Relaxed structures: Ba4Ta2O9

In Ba4Ta2O9, one O atom in 18 (5-fold site) was replaced by H or S. All runs used one cell of 30 atoms, in which the atoms and the lattice relaxed.

Ba4Ta2O9 (P63/m), relaxed in r2SCAN+D3(BJ)-ATM:
{"group": "P6_3/m", "cell": {"a": 6.081, "c": 16.463}, "sites": [["Ba", "2a", 0, 0, 0.25], ["Ba", "2b", 0, 0, 0], ["Ba", "4f", "1/3", "2/3", 0.133], ["O", "6h", 0.0453, 0.5715, 0.75], ["O", "12i", 0.1088, 0.3556, 0.6081], ["Ta", "4f", "1/3", "2/3", 0.6594]]}

H substituting for O (5-fold site) in Ba4Ta2O9 (P63/m), 1 in 18, spin-polarized, relaxed in HSE06:
30
Lattice="6.1253 0.0453 0 -3.0231 5.285 0 0 0 16.1891" pbc="T T T"
Ba 6.101 0.056 0.046
O 3.583 3.314 1.592
O 1.501 1.247 1.789
O 4.341 0.452 2.026
Ba 0.04 3.451 2.072
Ta 3.138 1.792 2.632
H 2.673 0.237 4.047
O 4.673 2.49 4.047
O 1.958 2.813 4.047
Ba -2.997 5.259 4.047
Ta 3.138 1.792 5.462
Ba 0.04 3.451 6.022
O 4.341 0.452 6.069
O 1.501 1.247 6.306
O 3.583 3.314 6.502
Ba 6.101 0.056 8.048
O -0.481 1.97 9.788
O 1.612 4.013 9.793
O -1.197 4.811 9.826
Ba 3.04 1.837 10.225
Ta -0.018 3.587 10.651
Ba -0.031 0.059 12.142
O 1.112 2.542 12.142
O -1.488 3.12 12.142
O 0.334 5.09 12.142
Ta -0.018 3.587 13.633
Ba 3.04 1.837 14.059
O -0.481 1.97 14.496
O 1.612 4.013 14.49
O -1.197 4.811 14.457

H substituting for O (5-fold site) in Ba4Ta2O9 (P63/m), 1 in 18, spin-polarized, relaxed in PBEsol:
30
Lattice="6.074 0.0526 0 -2.9912 5.2344 0 0 0 16.1598" pbc="T T T"
Ba 6.04 0.07 0.044
O 3.554 3.298 1.582
O 1.481 1.208 1.797
O 4.331 0.432 2.031
Ba 0.045 3.417 2.081
Ta 3.12 1.772 2.625
H 2.688 0.243 4.04
O 4.648 2.477 4.04
O 1.932 2.788 4.04
Ba -2.947 5.199 4.04
Ta 3.12 1.772 5.455
O 4.331 0.432 6.049
Ba 0.045 3.417 5.999
O 1.481 1.208 6.283
O 3.554 3.298 6.498
Ba 6.04 0.07 8.035
O -0.475 1.938 9.771
O 1.618 4.004 9.787
O -1.211 4.784 9.817
Ba 3.013 1.829 10.223
Ta -0.019 3.562 10.634
Ba -0.037 0.065 12.12
O 1.124 2.522 12.12
O -1.49 3.075 12.12
O 0.32 5.075 12.12
Ta -0.019 3.562 13.605
Ba 3.013 1.829 14.017
O -1.211 4.784 14.423
O -0.475 1.938 14.468
O 1.618 4.004 14.453

H substituting for O (5-fold site) in Ba4Ta2O9 (P63/m), 1 in 18, spin-polarized, relaxed in r2SCAN:
30
Lattice="6.1293 0.0506 0 -3.0206 5.2796 0 0 0 16.2035" pbc="T T T"
Ba 6.096 0.068 0.048
O 3.57 3.313 1.591
O 1.516 1.211 1.796
O 4.367 0.458 2.033
Ba 0.047 3.447 2.058
Ta 3.146 1.786 2.638
H 2.704 0.229 4.051
O 4.68 2.509 4.051
O 1.945 2.802 4.051
Ba -2.971 5.238 4.051
Ta 3.146 1.786 5.464
Ba 0.047 3.447 6.043
O 4.367 0.458 6.068
O 1.516 1.211 6.305
O 3.57 3.313 6.511
Ba 6.096 0.068 8.053
O -0.461 1.968 9.792
O 1.61 4.047 9.81
O -1.221 4.801 9.842
Ba 3.04 1.844 10.221
Ta -0.02 3.592 10.662
Ba -0.037 0.064 12.153
O 1.13 2.559 12.153
O -1.487 3.094 12.153
O 0.309 5.107 12.153
Ta -0.02 3.592 13.643
Ba 3.04 1.844 14.084
O -0.461 1.968 14.514
O 1.61 4.047 14.496
O -1.221 4.801 14.464

H substituting for O (5-fold site) in Ba4Ta2O9 (P63/m), 1 in 18, spin-polarized, relaxed in r2SCAN+D3(BJ)-ATM:
30
Lattice="6.1196 0.0562 0 -3.0108 5.2623 0 0 0 16.1043" pbc="T T T"
Ba 6.08 0.078 0.05
O 3.577 3.287 1.551
O 1.523 1.196 1.777
O 4.371 0.443 2.031
Ba 0.054 3.432 2.026
Ta 3.15 1.775 2.617
H 2.704 0.227 4.026
O 4.678 2.52 4.026
O 1.949 2.79 4.026
Ba -2.946 5.211 4.026
Ta 3.15 1.775 5.435
O 4.371 0.443 6.021
Ba 0.054 3.432 6.026
O 1.523 1.196 6.275
O 3.577 3.287 6.501
Ba 6.08 0.078 8.002
O -0.462 1.97 9.72
O 1.602 4.048 9.736
O -1.227 4.8 9.779
Ba 3.033 1.851 10.139
Ta -0.023 3.591 10.592
Ba 6.076 0.131 12.078
O 1.129 2.561 12.078
O -1.489 3.087 12.078
O 0.307 5.105 12.078
Ta -0.023 3.591 13.564
Ba 3.033 1.851 14.018
O -0.462 1.97 14.437
O 1.602 4.048 14.421
O -1.227 4.8 14.377

S substituting for O (5-fold site) in Ba4Ta2O9 (P63/m), 1 in 18, relaxed in HSE06:
30
Lattice="6.206 0.0086 0 -3.0954 5.412 0 0 0 16.1147" pbc="T T T"
O 1.527 1.508 1.513
O 4.313 0.668 1.607
O 3.58 3.509 1.671
Ba 0.012 3.56 1.684
Ta 3.12 1.879 2.48
O 4.49 2.093 4.029
O 2.014 2.72 4.029
S -0.465 5.188 4.029
Ba 2.774 5.328 4.029
Ta 3.12 1.879 5.577
O 4.313 0.668 6.45
O 3.58 3.509 6.386
Ba 0.012 3.56 6.374
O 1.527 1.508 6.545
Ba 0.024 0.035 8.068
O -0.494 2.029 9.734
O 1.675 4 9.752
O -1.116 4.888 9.753
Ba 3.114 1.825 10.15
Ta 0.022 3.633 10.602
Ba 0.02 0.009 12.086
O 1.115 2.535 12.086
O -1.471 3.227 12.086
O 0.42 5.131 12.086
Ta 0.022 3.633 13.57
Ba 3.114 1.825 14.022
O -0.494 2.029 14.438
O 1.675 4 14.42
O -1.116 4.888 14.419
Ba 0.024 0.035 16.104

S substituting for O (5-fold site) in Ba4Ta2O9 (P63/m), 1 in 18, relaxed in PBEsol:
30
Lattice="6.1509 -0.0015 0 -3.0767 5.3661 0 0 0 16.0888" pbc="T T T"
O 1.501 1.475 1.512
O 4.295 0.643 1.625
Ba 0.011 3.517 1.719
O 3.549 3.503 1.684
Ta 3.093 1.859 2.483
O 4.478 2.111 4.022
O 1.961 2.704 4.022
S -0.455 5.153 4.022
Ba 2.753 5.283 4.022
Ta 3.093 1.859 5.561
Ba 0.011 3.517 6.325
O 4.295 0.643 6.419
O 3.549 3.503 6.36
O 1.501 1.475 6.533
Ba 0.02 0.029 8.06
O -0.496 1.979 9.728
O 1.671 3.971 9.748
O -1.14 4.848 9.746
Ba 3.079 1.801 10.162
Ta 0.011 3.595 10.588
Ba 0.012 0.005 12.067
O 1.121 2.502 12.067
O -1.485 3.169 12.067
O 0.393 5.104 12.067
Ta 0.011 3.595 13.545
Ba 3.079 1.801 13.971
O -0.496 1.979 14.405
O 1.671 3.971 14.385
O -1.14 4.848 14.387
Ba 0.02 0.029 16.073

S substituting for O (5-fold site) in Ba4Ta2O9 (P63/m), 1 in 18, relaxed in r2SCAN:
30
Lattice="6.2154 -0.0014 0 -3.1088 5.4201 0 0 0 16.0658" pbc="T T T"
O 1.522 1.5 1.504
O 4.318 0.687 1.581
Ba 0.005 3.569 1.635
O 3.564 3.527 1.676
Ta 3.118 1.883 2.473
O 4.493 2.108 4.016
O 1.995 2.71 4.016
S -0.446 5.18 4.016
Ba 2.794 5.343 4.016
Ta 3.118 1.883 5.56
O 3.564 3.527 6.357
Ba 0.005 3.569 6.398
O 4.318 0.687 6.452
O 1.522 1.5 6.529
Ba 0.023 0.032 8.043
O -0.482 2.012 9.705
O 1.671 4.009 9.716
O -1.133 4.869 9.709
Ba 3.116 1.815 10.096
Ta 0.017 3.627 10.568
Ba 0.018 0.003 12.049
O 1.132 2.538 12.049
O -1.479 3.203 12.049
O 0.395 5.138 12.049
Ta 0.017 3.627 13.531
Ba 3.116 1.815 14.003
O -0.482 2.012 14.393
O 1.671 4.009 14.382
O -1.133 4.869 14.389
Ba 0.023 0.032 16.056

S substituting for O (5-fold site) in Ba4Ta2O9 (P63/m), 1 in 18, relaxed in r2SCAN+D3(BJ)-ATM:
30
Lattice="6.2074 -0.0023 0 -3.1057 5.4109 0 0 0 15.9563" pbc="T T T"
O 1.522 1.508 1.473
O 4.308 0.684 1.556
Ba 0.004 3.57 1.593
O 3.565 3.526 1.662
Ta 3.114 1.881 2.451
O 4.493 2.105 3.989
O 1.988 2.706 3.989
S -0.446 5.167 3.989
Ba 2.791 5.334 3.989
Ta 3.114 1.881 5.527
O 3.565 3.526 6.316
O 4.308 0.684 6.423
Ba 0.004 3.57 6.385
O 1.522 1.508 6.505
Ba 0.023 0.031 7.987
O -0.485 2.004 9.63
O 1.668 3.995 9.638
O -1.128 4.857 9.627
Ba 3.111 1.808 10.003
Ta 0.017 3.617 10.491
Ba 0.015 0.002 11.967
O 1.131 2.528 11.967
O -1.481 3.197 11.967
O 0.395 5.128 11.967
Ta 0.017 3.617 13.443
Ba 3.111 1.808 13.931
O -0.485 2.004 14.304
O 1.668 3.995 14.297
O -1.128 4.857 14.307
Ba 0.023 0.031 15.948
